Relaxed structures: Ta2Pt9Ni

One point defect at a time was put into Ta2Pt9Ni: Ta-on-Pt antisite (site 1 of 4); Pt vacancy (site 4 of 4). The perfect cell has 24 atoms. Its lattice was held, and the atoms relaxed.

Ta2Pt9Ni (P4/mmm), spin-polarized, relaxed in r2SCAN:
{"group": "P4/mmm", "cell": {"a": 3.952, "c": 11.709}, "sites": [["Ni", "1a", 0, 0, 0], ["Pt", "1c", 0.5, 0.5, 0], ["Pt", "2e", 0, 0.5, 0.5], ["Pt", "2h", 0.5, 0.5, 0.3341], ["Pt", "4i", 0, 0.5, 0.1666], ["Ta", "2g", 0, 0, 0.3225]]}

A neutral Ta-on-Pt antisite (site 1 of 4) in Ta2Pt9Ni (P4/mmm), 24-atom cell, spin-polarized, relaxed in r2SCAN:
{"group": "I4/mmm", "cell": {"a": 5.59, "c": 23.417}, "sites": [["Ni", "4c", 0, 0.5, 0], ["Pt", "2a", 0, 0, 0], ["Pt", "4e", 0, 0, 0.1687], ["Pt", "4e", 0, 0, 0.333], ["Pt", "8f", 0.25, 0.25, 0.25], ["Pt", "16m", 0.2494, 0.2494, 0.0814], ["Ta", "2b", 0, 0, 0.5], ["Ta", "8g", 0, 0.5, 0.1614]]}

A neutral Ta-on-Pt antisite (site 1 of 4) in Ta2Pt9Ni (P4/mmm), 24-atom cell, spin-polarized, relaxed in PBEsol:
{"group": "I4/mmm", "cell": {"a": 5.545, "c": 23.337}, "sites": [["Ni", "4c", 0, 0.5, 0], ["Pt", "2a", 0, 0, 0], ["Pt", "4e", 0, 0, 0.1686], ["Pt", "4e", 0, 0, 0.3333], ["Pt", "8f", 0.25, 0.25, 0.25], ["Pt", "16m", 0.249, 0.249, 0.0814], ["Ta", "2b", 0, 0, 0.5], ["Ta", "8g", 0, 0.5, 0.1617]]}

A neutral Pt vacancy (site 4 of 4) in Ta2Pt9Ni (P4/mmm), 24-atom cell, spin-polarized, relaxed in r2SCAN:
23
Lattice="3.9524 3.9524 0 3.9524 -3.9524 0 0 3.9524 -11.7085" pbc="T T T"
Pt 1.986 1.976 -11.674
Pt 5.919 1.976 -11.674
Ni 3.952 0.121 -11.621
Ni 3.952 3.832 -11.621
Pt 1.976 3.952 -9.764
Pt 5.929 3.952 -9.764
Pt 3.952 5.929 -9.766
Ta 3.952 0.037 -7.976
Ta 3.952 3.916 -7.976
Pt 2.068 1.976 -7.832
Pt 5.837 1.976 -7.832
Pt 3.952 1.976 -5.85
Pt 1.976 3.952 -5.871
Pt 5.929 3.952 -5.871
Pt 3.952 5.929 -5.934
Pt 1.951 1.976 -3.917
Pt 5.954 1.976 -3.917
Ta 3.952 0.008 -3.776
Ta 3.952 3.944 -3.776
Pt 3.952 1.976 -1.961
Pt 3.952 -1.976 -1.914
Pt 1.976 0 -1.932
Pt 5.929 0 -1.932

A neutral Pt vacancy (site 4 of 4) in Ta2Pt9Ni (P4/mmm), 24-atom cell, spin-polarized, relaxed in PBEsol:
23
Lattice="3.9212 3.9212 0 3.9212 -3.9212 0 0 3.9212 -11.6684" pbc="T T T"
Ni 3.921 0.056 -11.609
Pt 1.994 1.961 -11.622
Pt 5.848 1.961 -11.622
Ni 3.921 3.865 -11.609
Pt 1.961 3.921 -9.745
Pt 5.882 3.921 -9.745
Pt 3.921 5.882 -9.742
Ta 3.921 0.041 -7.956
Ta 3.921 3.88 -7.956
Pt 2.026 1.961 -7.81
Pt 5.817 1.961 -7.81
Pt 3.921 5.882 -5.897
Pt 3.921 1.961 -5.848
Pt 1.961 3.921 -5.849
Pt 5.882 3.921 -5.849
Pt 1.951 1.961 -3.891
Pt 5.892 1.961 -3.891
Ta 3.921 0.004 -3.761
Ta 3.921 3.917 -3.761
Pt 3.921 -1.961 -1.907
Pt 1.961 0 -1.909
Pt 5.882 0 -1.909
Pt 3.921 1.961 -1.926
